Tetragonal Hf4Te3Se from first principles

This crystal was modelled from HfTe (P4/nmm) by replacing 25% of the Te by Se in an ordered pattern.

How was it computed?
r2SCAN+D3(BJ): meta-GGA DFT (our DFT code), gave the structure
HSE06+D3(BJ): hybrid DFT (our DFT code), relaxed for itself
rVV10: plane-wave DFT (our DFT code), relaxed for itself
rev-vdW-DF2: plane-wave DFT (VASP), at the r2SCAN+D3(BJ) geometry

Computing times, on virtual CPUs of a shared Intel Xeon server
Method | k-points | One run
r2SCAN+D3(BJ) (our DFT code) | 8×8×8 | 6 min on 2 CPUs
rVV10 (our DFT code) | 8×8×8 | 4.3 min on 1 CPU
rev-vdW-DF2 (VASP) | 8×8×8 | not given
r2SCAN (our DFT code) | 8×8×8 | 5.2 min on 1 CPU
HSE06+D3(BJ) (our DFT code) | 7×7×7 | 4 min on 12 CPUs
One run is the wall time to compute the 8-atom cell from scratch, at fixed geometry with those k-points, plus any analysis of its bands, orbitals and charges, which differs between methods.

HSE06+D3(BJ) (our DFT code): In tests on layered crystals, this functional made a layer's own lattice about 1% too small, and put the layers about 3% too close. HSE06+D3(BJ) tends to make a metal's bands too wide and its moments too large, so a GGA is often nearer to measurement. The density of states is a broadened average over interpolated bands, and can be 20% or more from the value at the Fermi level itself.

Where are the atoms?
Tetragonal, I4mm (No. 107), with a = 5.173 Å, c = 14.161 Å
Se 2a (0, 0, 0.1143)
Te 2a (0, 0, 0.5908), 4b (0, 1/2, 0.4031)
Hf 2a (0, 0, 0.8083), 2a (0, 0, 0.3096), 4b (0, 1/2, 0.1854)

What does the calculation predict?
Property | r2SCAN+D3(BJ) | HSE06+D3(BJ) | rVV10 | rev-vdW-DF2
Formation energy (eV/atom) | −0.899 | −1.007 | −0.677 | n/a
Volume per atom (Å³) | 23.68 | 21.34 | 24.93 | n/a
Bulk modulus (GPa) | n/a | n/a | 48 | n/a
Density of states within 0.4 eV of E_F (states/eV per atom) | 0.58 | 0.27 | 0.69 | 0.64
Shear modulus (GPa) | n/a | n/a | 31 | n/a

It has no band gap in r2SCAN+D3(BJ), and the states at the Fermi level are mainly Hf d. It has none in HSE06+D3(BJ) either.

What is known of its stability?
At 0 K, r2SCAN+D3(BJ) finds no imaginary vibration at the zone centre. Its r2SCAN+D3(BJ) energy of mixing from HfTe and HfSe in the P4/nmm structure is +14 meV/atom.